Relaxed structures: PbFe2TiO6

One point defect at a time was put into PbFe2TiO6: Fe vacancy (site 1 of 2); Ti-on-Fe antisite (site 2 of 2); Pb interstitial. The perfect cell has 40 atoms. Its lattice was held, and the atoms relaxed.

A neutral Fe vacancy (site 1 of 2) in PbFe2TiO6 (R3), 40-atom cell, spin-polarized, relaxed in PBEsol (VASP):
{"group": "R3", "cell": {"a": 10.513, "c": 14.03}, "sites": [["Fe", "3a", 0, 0, 0.2788], ["Fe", "9b", 0.012, 0.5035, 0.2646], ["Fe", "9b", 0.1554, 0.8219, 0.1232], ["O", "9b", 0.0018, 0.6734, 0.5365], ["O", "9b", 0.0087, 0.1672, 0.2167], ["O", "9b", 0.0124, 0.2847, 0.0627], ["O", "9b", 0.0926, 0.8852, 0.7096], ["O", "9b", 0.1343, 0.6705, 0.7256], ["O", "9b", 0.142, 0.4746, 0.5447], ["O", "9b", 0.1533, 0.1252, 0.3855], ["O", "9b", 0.1732, 0.4888, 0.2048], ["Pb", "3a", 0, 0, 0.9823], ["Pb", "9b", 0.1806, 0.3666, 0.3592], ["Ti", "3a", 0, 0, 0.4756], ["Ti", "9b", 0.1651, 0.3464, 0.8203]]}

A neutral Ti-on-Fe antisite (site 2 of 2) in PbFe2TiO6 (R3), 40-atom cell, spin-polarized, relaxed in PBEsol (VASP):
{"group": "R3", "cell": {"a": 10.513, "c": 14.03}, "sites": [["Fe", "3a", 0, 0, 0.792], ["Fe", "9b", 0.1643, 0.8272, 0.1192], ["Fe", "9b", 0.1671, 0.3344, 0.6096], ["O", "9b", 0.002, 0.6714, 0.5397], ["O", "9b", 0.0621, 0.3876, 0.7213], ["O", "9b", 0.0678, 0.8903, 0.7183], ["O", "9b", 0.1157, 0.6804, 0.7171], ["O", "9b", 0.1515, 0.1101, 0.3818], ["O", "9b", 0.16, 0.0023, 0.2116], ["O", "9b", 0.1642, 0.4968, 0.2062], ["O", "9b", 0.166, 0.0031, 0.8763], ["Pb", "3a", 0, 0, 0.0187], ["Pb", "9b", 0.1704, 0.3445, 0.3502], ["Ti", "3a", 0, 0, 0.2781], ["Ti", "3a", 0, 0, 0.4858], ["Ti", "9b", 0.0013, 0.501, 0.4855]]}

A neutral Pb interstitial in PbFe2TiO6 (R3), 40-atom cell, spin-polarized, relaxed in PBEsol (VASP):
41
Lattice="5.2563 3.0347 -4.6768 0 6.0695 4.6768 5.2563 -3.0347 4.6768" pbc="T T T"
Pb 5.256 3.035 -2.577
O 4.085 1.956 -0.783
O 6.776 2.557 -0.782
O 4.91 4.587 -0.781
Fe 5.256 3.033 0.284
Fe 2.725 1.443 0.654
Fe 7.902 1.639 0.653
Fe 5.144 6.022 0.653
O 5.887 1.562 1.417
O 3.668 3.22 1.415
O 6.214 4.316 1.416
O 3.472 -0.022 1.689
O 8.795 3.019 1.689
O 3.501 6.106 1.69
O 8.176 0.162 1.826
O 1.308 1.943 1.827
O 6.283 6.999 1.829
Ti 7.734 -1.492 2.474
Ti 0.098 3.154 2.473
Ti 7.937 7.444 2.474
Ti 5.257 3.034 2.58
Fe 5.179 -0.009 2.83
Fe 7.934 4.49 2.832
Fe 2.656 4.627 2.833
O 3.987 -1.025 3.904
O 6.722 -0.65 3.913
O 5.107 1.579 3.871
O 1.331 3.609 3.914
O 6.594 3.633 3.869
O 4.07 3.894 3.867
O 9.409 3.966 3.905
O 7.718 6.147 3.913
O 2.373 6.166 3.907
Pb 7.787 1.461 4.225
Pb 2.627 1.629 4.221
Pb 5.355 6.014 4.222
Fe 5.254 3.037 5.31
O 6.172 1.675 6.383
O 3.619 2.923 6.381
O 5.978 4.506 6.385
Pb 5.256 3.036 8.485
